Relaxed structures: Sc2Pt4AlSi3

In Sc2Pt4AlSi3, one Si atom in 12 (8-fold site) was replaced by Ge, In or Sb. All runs used one cell of 40 atoms, in which the atoms and the lattice relaxed.

Sc2Pt4AlSi3 (P-4m2), relaxed in r2SCAN:
{"group": "P-4m2", "cell": {"a": 3.939, "c": 10.555}, "sites": [["Al", "1c", 0.5, 0.5, 0.5], ["Pt", "1a", 0, 0, 0], ["Pt", "1b", 0.5, 0.5, 0], ["Pt", "2g", 0, 0.5, 0.6418], ["Sc", "2g", 0, 0.5, 0.2406], ["Si", "1d", 0, 0, 0.5], ["Si", "2g", 0, 0.5, 0.8602]]}

Sc2Pt4AlSi3 (P-4m2), relaxed in PBEsol:
{"group": "P-4m2", "cell": {"a": 3.907, "c": 10.592}, "sites": [["Al", "1c", 0.5, 0.5, 0.5], ["Pt", "1a", 0, 0, 0], ["Pt", "1b", 0.5, 0.5, 0], ["Pt", "2g", 0, 0.5, 0.6424], ["Sc", "2g", 0, 0.5, 0.2385], ["Si", "1d", 0, 0, 0.5], ["Si", "2g", 0, 0.5, 0.8595]]}

Sc2Pt4AlSi3 (P-4m2), relaxed in r2SCAN+SOC:
{"group": "P-4m2", "cell": {"a": 3.936, "c": 10.537}, "sites": [["Al", "1c", 0.5, 0.5, 0.5], ["Pt", "1a", 0, 0, 0], ["Pt", "1b", 0.5, 0.5, 0], ["Pt", "2g", 0, 0.5, 0.6418], ["Sc", "2g", 0, 0.5, 0.2412], ["Si", "1d", 0, 0, 0.5], ["Si", "2g", 0, 0.5, 0.8602]]}

Sc2Pt4AlSi3 (P-4m2), relaxed in HSE06:
{"group": "P-4m2", "cell": {"a": 3.914, "c": 10.615}, "sites": [["Al", "1c", 0.5, 0.5, 0.5], ["Pt", "1a", 0, 0, 0], ["Pt", "1b", 0.5, 0.5, 0], ["Pt", "2g", 0, 0.5, 0.6429], ["Sc", "2g", 0, 0.5, 0.2412], ["Si", "1d", 0, 0, 0.5], ["Si", "2g", 0, 0.5, 0.8596]]}

Ge substituting for Si (8-fold site) in Sc2Pt4AlSi3 (P-4m2), 1 in 12, relaxed in r2SCAN:
{"group": "I-4m2", "cell": {"a": 7.876, "c": 21.199}, "sites": [["Al", "8g", 0.249, 0.249, 0.5], ["Ge", "2a", 0, 0, 0], ["Pt", "2c", 0, 0.5, 0.25], ["Pt", "2d", 0, 0.5, 0.75], ["Pt", "4e", 0, 0, 0.25], ["Pt", "8h", 0.2498, 0.2502, 0.75], ["Pt", "8i", 0, 0.2499, 0.5713], ["Pt", "8i", 0, 0.2566, 0.0722], ["Sc", "8i", 0, 0.2495, 0.37], ["Sc", "8i", 0, 0.2499, 0.8696], ["Si", "2b", 0, 0, 0.5], ["Si", "4f", 0, 0.5, 0.5009], ["Si", "8i", 0, 0.2499, 0.1806], ["Si", "8i", 0, 0.2501, 0.6802]]}

Ge substituting for Si (8-fold site) in Sc2Pt4AlSi3 (P-4m2), 1 in 12, relaxed in PBEsol:
{"group": "I-4m2", "cell": {"a": 7.805, "c": 21.31}, "sites": [["Al", "8g", 0.2491, 0.2491, 0.5], ["Ge", "2a", 0, 0, 0], ["Pt", "2c", 0, 0.5, 0.25], ["Pt", "2d", 0, 0.5, 0.75], ["Pt", "4e", 0, 0, 0.25], ["Pt", "8h", 0.2498, 0.2502, 0.75], ["Pt", "8i", 0, 0.2497, 0.5718], ["Pt", "8i", 0, 0.2571, 0.0726], ["Sc", "8i", 0, 0.2493, 0.3688], ["Sc", "8i", 0, 0.2496, 0.8685], ["Si", "2b", 0, 0, 0.5], ["Si", "4f", 0, 0.5, 0.5012], ["Si", "8i", 0, 0.2498, 0.1802], ["Si", "8i", 0, 0.2502, 0.6798]]}

Ge substituting for Si (8-fold site) in Sc2Pt4AlSi3 (P-4m2), 1 in 12, relaxed in r2SCAN+SOC:
{"group": "I-4m2", "cell": {"a": 7.869, "c": 21.173}, "sites": [["Al", "8g", 0.249, 0.249, 0.5], ["Ge", "2a", 0, 0, 0], ["Pt", "2c", 0, 0.5, 0.25], ["Pt", "2d", 0, 0.5, 0.75], ["Pt", "4e", 0, 0, 0.25], ["Pt", "8h", 0.2499, 0.2501, 0.75], ["Pt", "8i", 0, 0.2499, 0.5714], ["Pt", "8i", 0, 0.2565, 0.0722], ["Sc", "8i", 0, 0.2495, 0.3703], ["Sc", "8i", 0, 0.2499, 0.8698], ["Si", "2b", 0, 0, 0.5], ["Si", "4f", 0, 0.5, 0.5009], ["Si", "8i", 0, 0.2498, 0.1805], ["Si", "8i", 0, 0.2501, 0.6802]]}

Ge substituting for Si (8-fold site) in Sc2Pt4AlSi3 (P-4m2), 1 in 12, relaxed in HSE06:
{"group": "I-4m2", "cell": {"a": 7.807, "c": 21.406}, "sites": [["Al", "8g", 0.2489, 0.2489, 0.5], ["Ge", "2a", 0, 0, 0], ["Pt", "2c", 0, 0.5, 0.25], ["Pt", "2d", 0, 0.5, 0.75], ["Pt", "4e", 0, 0, 0.25], ["Pt", "8h", 0.2498, 0.2502, 0.75], ["Pt", "8i", 0, 0.2499, 0.5722], ["Pt", "8i", 0, 0.2565, 0.0731], ["Sc", "8i", 0, 0.2492, 0.3702], ["Sc", "8i", 0, 0.2497, 0.8699], ["Si", "2b", 0, 0, 0.5], ["Si", "4f", 0, 0.5, 0.5009], ["Si", "8i", 0, 0.2499, 0.1802], ["Si", "8i", 0, 0.2502, 0.6798]]}

In substituting for Si (8-fold site) in Sc2Pt4AlSi3 (P-4m2), 1 in 12, relaxed in r2SCAN:
{"group": "I-4m2", "cell": {"a": 7.886, "c": 21.355}, "sites": [["Al", "8g", 0.2455, 0.2455, 0.5], ["In", "2a", 0, 0, 0], ["Pt", "2c", 0, 0.5, 0.25], ["Pt", "2d", 0, 0.5, 0.75], ["Pt", "4e", 0, 0, 0.2482], ["Pt", "8h", 0.2498, 0.2502, 0.25], ["Pt", "8i", 0, 0.2481, 0.573], ["Pt", "8i", 0, 0.2753, 0.0732], ["Sc", "8i", 0, 0.2432, 0.3684], ["Sc", "8i", 0, 0.2501, 0.869], ["Si", "2b", 0, 0, 0.5], ["Si", "4f", 0, 0.5, 0.5057], ["Si", "8i", 0, 0.2499, 0.6812], ["Si", "8i", 0, 0.2501, 0.1806]]}

In substituting for Si (8-fold site) in Sc2Pt4AlSi3 (P-4m2), 1 in 12, relaxed in PBEsol:
{"group": "I-4m2", "cell": {"a": 7.785, "c": 21.599}, "sites": [["Al", "8g", 0.2431, 0.2431, 0.5], ["In", "2a", 0, 0, 0], ["Pt", "2c", 0, 0.5, 0.25], ["Pt", "2d", 0, 0.5, 0.75], ["Pt", "4e", 0, 0, 0.2461], ["Pt", "8h", 0.2492, 0.2508, 0.25], ["Pt", "8i", 0, 0.2454, 0.5749], ["Pt", "8i", 0, 0.2874, 0.0724], ["Sc", "8i", 0, 0.2391, 0.3647], ["Sc", "8i", 0, 0.2511, 0.8668], ["Si", "2b", 0, 0, 0.5], ["Si", "4f", 0, 0.5, 0.5102], ["Si", "8i", 0, 0.2501, 0.6817], ["Si", "8i", 0, 0.251, 0.1791]]}

In substituting for Si (8-fold site) in Sc2Pt4AlSi3 (P-4m2), 1 in 12, relaxed in r2SCAN+SOC:
{"group": "I-4m2", "cell": {"a": 7.88, "c": 21.332}, "sites": [["Al", "8g", 0.2455, 0.2455, 0.5], ["In", "2a", 0, 0, 0], ["Pt", "2c", 0, 0.5, 0.25], ["Pt", "2d", 0, 0.5, 0.75], ["Pt", "4e", 0, 0, 0.2483], ["Pt", "8h", 0.2496, 0.2504, 0.25], ["Pt", "8i", 0, 0.248, 0.573], ["Pt", "8i", 0, 0.2755, 0.0732], ["Sc", "8i", 0, 0.2428, 0.3685], ["Sc", "8i", 0, 0.2504, 0.869], ["Si", "2b", 0, 0, 0.5], ["Si", "4f", 0, 0.5, 0.5057], ["Si", "8i", 0, 0.25, 0.6812], ["Si", "8i", 0, 0.25, 0.1806]]}

In substituting for Si (8-fold site) in Sc2Pt4AlSi3 (P-4m2), 1 in 12, relaxed in HSE06:
{"group": "I-4m2", "cell": {"a": 7.792, "c": 21.686}, "sites": [["Al", "8g", 0.2431, 0.2431, 0.5], ["In", "2a", 0, 0, 0], ["Pt", "2c", 0, 0.5, 0.25], ["Pt", "2d", 0, 0.5, 0.75], ["Pt", "4e", 0, 0, 0.2466], ["Pt", "8h", 0.2495, 0.2505, 0.25], ["Pt", "8i", 0, 0.2473, 0.575], ["Pt", "8i", 0, 0.282, 0.0734], ["Sc", "8i", 0, 0.2391, 0.3667], ["Sc", "8i", 0, 0.251, 0.8683], ["Si", "2b", 0, 0, 0.5], ["Si", "4f", 0, 0.5, 0.508], ["Si", "8i", 0, 0.2499, 0.6813], ["Si", "8i", 0, 0.2507, 0.1796]]}

Sb substituting for Si (8-fold site) in Sc2Pt4AlSi3 (P-4m2), 1 in 12, relaxed in r2SCAN:
{"group": "I-4m2", "cell": {"a": 7.871, "c": 21.45}, "sites": [["Al", "8g", 0.2435, 0.2435, 0.5], ["Pt", "2c", 0, 0.5, 0.25], ["Pt", "2d", 0, 0.5, 0.75], ["Pt", "4e", 0, 0, 0.2491], ["Pt", "8h", 0.25, 0.25, 0.75], ["Pt", "8i", 0, 0.2491, 0.573], ["Pt", "8i", 0, 0.2674, 0.0739], ["Sb", "2a", 0, 0, 0], ["Sc", "8i", 0, 0.2484, 0.3685], ["Sc", "8i", 0, 0.253, 0.8667], ["Si", "2b", 0, 0, 0.5], ["Si", "4f", 0, 0.5, 0.5034], ["Si", "8i", 0, 0.2496, 0.6808], ["Si", "8i", 0, 0.2499, 0.1809]]}

Sb substituting for Si (8-fold site) in Sc2Pt4AlSi3 (P-4m2), 1 in 12, relaxed in PBEsol:
{"group": "I-4m2", "cell": {"a": 7.802, "c": 21.543}, "sites": [["Al", "8g", 0.2433, 0.2433, 0.5], ["Pt", "2c", 0, 0.5, 0.25], ["Pt", "2d", 0, 0.5, 0.75], ["Pt", "4e", 0, 0, 0.2492], ["Pt", "8h", 0.2499, 0.2501, 0.25], ["Pt", "8i", 0, 0.2483, 0.5735], ["Pt", "8i", 0, 0.2692, 0.074], ["Sb", "2a", 0, 0, 0], ["Sc", "8i", 0, 0.2474, 0.3672], ["Sc", "8i", 0, 0.2527, 0.8658], ["Si", "2b", 0, 0, 0.5], ["Si", "4f", 0, 0.5, 0.5042], ["Si", "8i", 0, 0.2497, 0.1804], ["Si", "8i", 0, 0.2501, 0.6805]]}

Sb substituting for Si (8-fold site) in Sc2Pt4AlSi3 (P-4m2), 1 in 12, relaxed in r2SCAN+SOC:
{"group": "I-4m2", "cell": {"a": 7.874, "c": 21.378}, "sites": [["Al", "8g", 0.2435, 0.2435, 0.5], ["Pt", "2c", 0, 0.5, 0.25], ["Pt", "2d", 0, 0.5, 0.75], ["Pt", "4e", 0, 0, 0.249], ["Pt", "8h", 0.2499, 0.2501, 0.25], ["Pt", "8i", 0, 0.249, 0.5728], ["Pt", "8i", 0, 0.2671, 0.0736], ["Sb", "2a", 0, 0, 0], ["Sc", "8i", 0, 0.2483, 0.3689], ["Sc", "8i", 0, 0.2535, 0.8668], ["Si", "2b", 0, 0, 0.5], ["Si", "4f", 0, 0.5, 0.5034], ["Si", "8i", 0, 0.2494, 0.6808], ["Si", "8i", 0, 0.2498, 0.1809]]}

Sb substituting for Si (8-fold site) in Sc2Pt4AlSi3 (P-4m2), 1 in 12, relaxed in HSE06:
{"group": "I-4m2", "cell": {"a": 7.798, "c": 21.673}, "sites": [["Al", "8g", 0.243, 0.243, 0.5], ["Pt", "2c", 0, 0.5, 0.25], ["Pt", "2d", 0, 0.5, 0.75], ["Pt", "4e", 0, 0, 0.2492], ["Pt", "8h", 0.25, 0.25, 0.25], ["Pt", "8i", 0, 0.2494, 0.5739], ["Pt", "8i", 0, 0.2664, 0.0747], ["Sb", "2a", 0, 0, 0], ["Sc", "8i", 0, 0.2479, 0.3684], ["Sc", "8i", 0, 0.2528, 0.8671], ["Si", "2b", 0, 0, 0.5], ["Si", "4f", 0, 0.5, 0.503], ["Si", "8i", 0, 0.2501, 0.6804], ["Si", "8i", 0, 0.2502, 0.1805]]}
